Relaxed structures: Ti

Hydrostatic pressure was applied to Ti. The atoms and the lattice relaxed at each pressure.

Ti (P63/mmc), at 5 GPa, relaxed in PBEsol (VASP):
{"group": "P6_3/mmc", "cell": {"a": 2.858, "c": 4.521}, "sites": [["Ti", "2c", "1/3", "2/3", 0.25]]}

Ti (P63/mmc), at 5 GPa, relaxed in PBE (Quantum ESPRESSO):
{"group": "P6_3/mmc", "cell": {"a": 2.897, "c": 4.588}, "sites": [["Ti", "2c", "1/3", "2/3", 0.25]]}

Ti (P63/mmc), at 5 GPa, relaxed in SCAN (VASP):
{"group": "P6_3/mmc", "cell": {"a": 2.881, "c": 4.574}, "sites": [["Ti", "2c", "1/3", "2/3", 0.25]]}

Ti (P63/mmc), at 5 GPa, relaxed in LDA (SIESTA):
{"group": "P6_3/mmc", "cell": {"a": 2.835, "c": 4.494}, "sites": [["Ti", "2c", "1/3", "2/3", 0.25]]}

Ti (P63/mmc), at 10 GPa, relaxed in PBEsol (VASP):
{"group": "P6_3/mmc", "cell": {"a": 2.824, "c": 4.473}, "sites": [["Ti", "2c", "1/3", "2/3", 0.25]]}

Ti (P63/mmc), at 10 GPa, relaxed in PBE (Quantum ESPRESSO):
{"group": "P6_3/mmc", "cell": {"a": 2.862, "c": 4.534}, "sites": [["Ti", "2c", "1/3", "2/3", 0.25]]}

Ti (P63/mmc), at 10 GPa, relaxed in SCAN (VASP):
{"group": "P6_3/mmc", "cell": {"a": 2.85, "c": 4.516}, "sites": [["Ti", "2c", "1/3", "2/3", 0.25]]}

Ti (P63/mmc), at 10 GPa, relaxed in LDA (SIESTA):
{"group": "P6_3/mmc", "cell": {"a": 2.802, "c": 4.452}, "sites": [["Ti", "2c", "1/3", "2/3", 0.25]]}

Ti (P63/mmc), at 15 GPa, relaxed in PBEsol (VASP):
{"group": "P6_3/mmc", "cell": {"a": 2.793, "c": 4.431}, "sites": [["Ti", "2c", "1/3", "2/3", 0.25]]}

Ti (P63/mmc), at 15 GPa, relaxed in PBE (Quantum ESPRESSO):
{"group": "P6_3/mmc", "cell": {"a": 2.83, "c": 4.489}, "sites": [["Ti", "2c", "1/3", "2/3", 0.25]]}

Ti (P63/mmc), at 15 GPa, relaxed in SCAN (VASP):
{"group": "P6_3/mmc", "cell": {"a": 2.824, "c": 4.469}, "sites": [["Ti", "2c", "1/3", "2/3", 0.25]]}

Ti (P63/mmc), at 15 GPa, relaxed in LDA (SIESTA):
{"group": "P6_3/mmc", "cell": {"a": 2.772, "c": 4.415}, "sites": [["Ti", "2c", "1/3", "2/3", 0.25]]}
